SrAlGaGe2 (I-4m2)

This crystal was modelled from SrMgGaGe2 (I-4m2) by replacing Mg by Al.

How was it computed?
We optimised the atoms and lattice with plane-wave PBEsol, keeping the symmetry. For comparison we relaxed it with the hybrid HSE06.

Computing times, on virtual CPUs of a shared AMD EPYC server
Method | k-points | One run
PBEsol | 9×9×9 | 37 s on 1 CPU
r2SCAN | 9×9×9 | 33 s on 1 CPU
HSE06 | 7×7×7 | 41 s on 4 CPUs
One run is the wall time to compute the 5-atom cell from scratch, at fixed geometry with those k-points, plus any analysis of its bands, orbitals and charges, which differs between methods.

PBEsol: This metal's shear constants change too much with the k-mesh or smearing to give. The plasma energy is the unscreened one, from the bands' slopes on the Fermi surface, which was sampled on a fine grid of its own, and not on the k-mesh. It is not the plasmon's energy, which is shifted by transitions between bands. Among metals that have been measured, Drude fits to optical data mostly come within 10% of such values for simple and noble metals. They are up to about 40% lower for transition metals and their compounds, and lower still for strongly correlated ones. The mean over directions is a root mean square. The product ρλ of resistivity and mean free path follows from the Fermi surface alone, which was sampled on a fine grid of its own, and not on the k-mesh. It assumes one mean free path λ for all electrons, and gives neither ρ nor λ by itself. The smaller it is, the less resistivity a thin film's or wire's surfaces add. As a guide to real films it is rough: among metals that have been measured, fits to resistivity against thickness match it for some, and are larger for most, at times tenfold. The mean over directions is a harmonic one. HSE06 tends to make a metal's bands too wide and its moments too large, so a GGA is often nearer to measurement.

What does the calculation predict?
Formation energy (eV/atom): PBEsol gives −0.340, HSE06 gives −0.316
Volume per atom (Å³): PBEsol gives 21.50, HSE06 gives 22.40
Drude plasma energy (mean over directions), in eV: PBEsol gives 4.84
Resistivity times mean free path, ρλ (mean over directions), in 10⁻¹⁶ Ω m²: PBEsol gives 20.7

It has no band gap in PBEsol. It has none in HSE06 either. r2SCAN in a DFT program disagrees on the resistivity times mean free path, ρλ (mean over directions), giving 41.8 × 10⁻¹⁶ Ω m².

What is known of its stability?
At 0 K, PBEsol finds an imaginary vibration in a supercell of 135 atoms, which may only come from too few k-points.

Where are the atoms?
The crystal is tetragonal, I-4m2 (No. 119), with a = 4.225 Å, c = 12.044 Å. Its sites are Al 2d (1/2, 0, 1/4); Ga 2c (0, 1/2, 1/4); Ge 4e (0, 0, 0.3788); Sr 2a (0, 0, 0).